Relaxed structures: Na2Sr2CS

One point defect at a time was put into Na2Sr2CS: Na vacancy (6-fold site); Sr vacancy; C interstitial. The perfect cell has 36 atoms. Its lattice was held, and the atoms relaxed.

A neutral Na vacancy (6-fold site) in Na2Sr2CS (P-6), 36-atom cell, spin-polarized, relaxed in PBEsol (VASP):
35
Lattice="7.2107 0 0 -3.6053 6.2446 0 0 0 17.1887" pbc="T T T"
Na 6.429 1.332 0
S 3.729 2.103 0
S 0.134 4.049 0
Na 3.09 4.871 0
Sr 1.437 2.29 2.08
Sr -2.039 3.929 2.221
Sr 0.78 6.102 2.193
C 3.536 6.229 2.231
Na -0.829 1.575 4.219
S 3.585 2.085 4.244
Na 2.631 4.737 4.227
Na -1.935 6.197 4.327
C -0.068 4.216 4.383
Sr 1.275 2.529 6.285
Sr -2.132 3.864 6.301
Sr 0.764 6.157 6.272
C 7.181 0.024 6.433
Na 1.654 0.095 8.594
Na 6.281 1.431 8.594
S 3.573 2.109 8.594
S -0.027 4.181 8.594
Na 2.795 4.785 8.594
C 7.181 0.024 10.756
Sr 1.275 2.529 10.903
Sr -2.132 3.864 10.888
Sr 0.764 6.157 10.916
C -0.068 4.216 12.806
S 3.585 2.085 12.945
Na -1.935 6.197 12.862
Na -0.829 1.575 12.97
Na 2.631 4.737 12.962
Sr -2.039 3.929 14.968
Sr 0.78 6.102 14.996
C 3.536 6.229 14.958
Sr 1.437 2.29 15.109

A neutral Sr vacancy in Na2Sr2CS (P-6), 36-atom cell, spin-polarized, relaxed in PBEsol (VASP):
35
Lattice="7.2107 0 0 -3.6053 6.2446 0 0 0 17.1887" pbc="T T T"
Na 1.669 0.067 0.181
Na 3.015 4.691 0.377
Sr 4.412 0.406 2.041
C -0.216 0.395 2.146
Sr 0.958 2.751 2.456
Na -1.799 5.704 3.668
Na 2.777 4.758 4.104
Na 6.285 1.482 4.41
S 3.492 1.969 4.356
C 0.081 4.009 4.667
Sr 0.728 5.962 6.244
Sr 1.345 2.297 6.319
Sr 5.011 3.8 6.322
C 3.522 6.125 6.476
Na 1.645 0 8.645
Na 6.261 1.365 8.563
S 3.564 2.033 8.645
S -0.043 4.107 8.618
Na 2.766 4.705 8.602
C 3.6 6.23 10.759
Sr 1.314 2.486 10.863
Sr -2.086 3.825 10.886
Sr 0.78 6.128 10.89
C 0.024 4.172 12.802
Na -0.78 1.557 12.939
S 3.642 2.097 12.879
Na 2.721 4.787 12.868
Na -1.826 6.207 12.901
Sr 1.421 2.515 14.945
C 0.09 0.054 15.036
Sr -2.068 3.946 14.956
Sr 0.903 6.165 14.982
S 3.642 2.076 16.905
Na -0.812 1.615 17.118
S 0.15 4.297 17.147

A neutral C interstitial in Na2Sr2CS (P-6), 36-atom cell, spin-polarized, relaxed in PBEsol (VASP):
37
Lattice="7.2107 0 0 -3.6053 6.2446 0 0 0 17.1887" pbc="T T T"
Na 6.338 1.389 0.004
Na 2.846 4.764 0.005
C -3.586 6.233 2.138
Sr 1.336 2.472 2.248
Sr -2.088 3.854 2.253
Sr 0.793 6.126 2.253
Na -0.795 1.491 4.254
S 3.618 2.069 4.263
C 0.019 4.147 4.278
Na 2.727 4.783 4.252
Na -1.88 6.179 4.294
Sr 1.314 2.517 6.26
Sr -2.108 3.819 6.283
Sr 0.826 6.131 6.272
C 3.597 6.23 6.445
Na 1.782 0.071 8.359
S 3.635 2.098 8.523
Na 6.32 1.411 8.553
S 0.002 4.135 8.553
Na 2.826 4.75 8.557
C 1.19 0.034 10.706
C 7.091 0.026 10.698
Sr 0.457 6.176 10.837
Sr 1.369 2.671 10.857
Sr -2.054 3.698 10.866
Na -0.822 1.512 12.885
S 3.594 2.091 12.927
C -0.012 4.133 12.91
Na 2.66 4.798 12.871
Na -1.794 6.164 13.055
Sr 1.297 2.509 14.909
Sr -2.133 3.821 14.936
Sr 0.821 6.142 14.946
C 3.586 6.229 14.975
Na 1.664 0.061 17.156
S 3.616 2.07 17.174
S 0.006 4.153 17.18
